Relaxed structures: Zr2TiMo3N6

One point defect at a time was put into Zr2TiMo3N6: Zr vacancy (site 1 of 2); Mo vacancy (site 1 of 3); Ti-on-Mo antisite (site 1 of 3). The perfect cell has 36 atoms. Its lattice was held, and the atoms relaxed.

A neutral Zr vacancy (site 1 of 2) in Zr2TiMo3N6 (P312), 36-atom cell, relaxed in r2SCAN:
{"group": "R32", "cell": {"a": 8.797, "c": 17.181}, "sites": [["Mo", "9d", 0, 0.6632, 0], ["Mo", "9e", 0, 0.3201, 0.5], ["Mo", "9e", 0, 0.68, 0.5], ["N", "18f", 0.1039, 0.878, 0.0891], ["N", "18f", 0.1084, 0.8847, 0.7582], ["N", "18f", 0.1102, 0.2219, 0.4158], ["Ti", "3b", 0, 0, 0.5], ["Ti", "6c", 0, 0, 0.1533], ["Zr", "6c", 0, 0, 0.3273], ["Zr", "9d", 0, 0.3084, 0]]}

A neutral Zr vacancy (site 1 of 2) in Zr2TiMo3N6 (P312), 36-atom cell, relaxed in PBEsol:
{"group": "R32", "cell": {"a": 8.714, "c": 17.133}, "sites": [["Mo", "9d", 0, 0.662, 0], ["Mo", "9e", 0, 0.3261, 0.5], ["Mo", "9e", 0, 0.674, 0.5], ["N", "18f", 0.1041, 0.8774, 0.0884], ["N", "18f", 0.1074, 0.8843, 0.7565], ["N", "18f", 0.1106, 0.5554, 0.0848], ["Ti", "3b", 0, 0, 0.5], ["Ti", "6c", 0, 0, 0.1559], ["Zr", "6c", 0, 0, 0.3296], ["Zr", "9d", 0, 0.3114, 0]]}

A neutral Zr vacancy (site 1 of 2) in Zr2TiMo3N6 (P312), 36-atom cell, relaxed in r2SCAN+D3(BJ):
{"group": "R32", "cell": {"a": 8.761, "c": 17.132}, "sites": [["Mo", "9d", 0, 0.6633, 0], ["Mo", "9e", 0, 0.3208, 0.5], ["Mo", "9e", 0, 0.6795, 0.5], ["N", "18f", 0.1034, 0.878, 0.089], ["N", "18f", 0.1083, 0.8849, 0.7581], ["N", "18f", 0.1101, 0.2218, 0.416], ["Ti", "3b", 0, 0, 0.5], ["Ti", "6c", 0, 0, 0.1537], ["Zr", "6c", 0, 0, 0.3275], ["Zr", "9d", 0, 0.3084, 0]]}

A neutral Mo vacancy (site 1 of 3) in Zr2TiMo3N6 (P312), 36-atom cell, relaxed in r2SCAN:
{"group": "R32", "cell": {"a": 8.797, "c": 17.181}, "sites": [["Mo", "6c", 0, 0, 0.3294], ["Mo", "9d", 0, 0.3443, 0], ["Mo", "9e", 0, 0.3316, 0.5], ["N", "18f", 0.0916, 0.5389, 0.5874], ["N", "18f", 0.1084, 0.5544, 0.2563], ["N", "18f", 0.1097, 0.556, 0.9181], ["Ti", "9d", 0, 0.6735, 0], ["Zr", "3b", 0, 0, 0.5], ["Zr", "6c", 0, 0, 0.1483], ["Zr", "9e", 0, 0.6673, 0.5]]}

A neutral Mo vacancy (site 1 of 3) in Zr2TiMo3N6 (P312), 36-atom cell, relaxed in PBEsol:
{"group": "R32", "cell": {"a": 8.714, "c": 17.133}, "sites": [["Mo", "6c", 0, 0, 0.3298], ["Mo", "9d", 0, 0.3425, 0], ["Mo", "9e", 0, 0.3329, 0.5], ["N", "18f", 0.0907, 0.5376, 0.5872], ["N", "18f", 0.1087, 0.5537, 0.2559], ["N", "18f", 0.1104, 0.555, 0.9179], ["Ti", "9d", 0, 0.6718, 0], ["Zr", "3b", 0, 0, 0.5], ["Zr", "6c", 0, 0, 0.1507], ["Zr", "9e", 0, 0.6666, 0.5]]}

A neutral Mo vacancy (site 1 of 3) in Zr2TiMo3N6 (P312), 36-atom cell, relaxed in r2SCAN+D3(BJ):
{"group": "R32", "cell": {"a": 8.761, "c": 17.132}, "sites": [["Mo", "6c", 0, 0, 0.3294], ["Mo", "9d", 0, 0.3439, 0], ["Mo", "9e", 0, 0.3317, 0.5], ["N", "18f", 0.0919, 0.539, 0.5876], ["N", "18f", 0.1083, 0.5544, 0.2562], ["N", "18f", 0.1098, 0.5561, 0.9181], ["Ti", "9d", 0, 0.6738, 0], ["Zr", "3b", 0, 0, 0.5], ["Zr", "6c", 0, 0, 0.1486], ["Zr", "9e", 0, 0.6672, 0.5]]}

A neutral Ti-on-Mo antisite (site 1 of 3) in Zr2TiMo3N6 (P312), 36-atom cell, relaxed in r2SCAN:
{"group": "R32", "cell": {"a": 8.797, "c": 17.181}, "sites": [["Mo", "6c", 0, 0, 0.3325], ["Mo", "9d", 0, 0.3411, 0], ["Mo", "9e", 0, 0.3348, 0.5], ["N", "18f", 0.1073, 0.5537, 0.2543], ["N", "18f", 0.1085, 0.5519, 0.5909], ["N", "18f", 0.1089, 0.5549, 0.9195], ["Ti", "3a", 0, 0, 0], ["Ti", "9d", 0, 0.6587, 0], ["Zr", "3b", 0, 0, 0.5], ["Zr", "6c", 0, 0, 0.1639], ["Zr", "9e", 0, 0.6648, 0.5]]}

A neutral Ti-on-Mo antisite (site 1 of 3) in Zr2TiMo3N6 (P312), 36-atom cell, relaxed in PBEsol:
{"group": "R32", "cell": {"a": 8.714, "c": 17.133}, "sites": [["Mo", "6c", 0, 0, 0.3326], ["Mo", "9d", 0, 0.3379, 0], ["Mo", "9e", 0, 0.334, 0.5], ["N", "18f", 0.1073, 0.5522, 0.2541], ["N", "18f", 0.1081, 0.5505, 0.5898], ["N", "18f", 0.1087, 0.5532, 0.9198], ["Ti", "3a", 0, 0, 0], ["Ti", "9d", 0, 0.6612, 0], ["Zr", "3b", 0, 0, 0.5], ["Zr", "6c", 0, 0, 0.1644], ["Zr", "9e", 0, 0.6657, 0.5]]}

A neutral Ti-on-Mo antisite (site 1 of 3) in Zr2TiMo3N6 (P312), 36-atom cell, relaxed in r2SCAN+D3(BJ):
{"group": "R32", "cell": {"a": 8.761, "c": 17.132}, "sites": [["Mo", "6c", 0, 0, 0.3325], ["Mo", "9d", 0, 0.3407, 0], ["Mo", "9e", 0, 0.3348, 0.5], ["N", "18f", 0.1072, 0.5535, 0.2543], ["N", "18f", 0.1085, 0.5519, 0.591], ["N", "18f", 0.109, 0.5548, 0.9195], ["Ti", "3a", 0, 0, 0], ["Ti", "9d", 0, 0.6591, 0], ["Zr", "3b", 0, 0, 0.5], ["Zr", "6c", 0, 0, 0.1639], ["Zr", "9e", 0, 0.6648, 0.5]]}
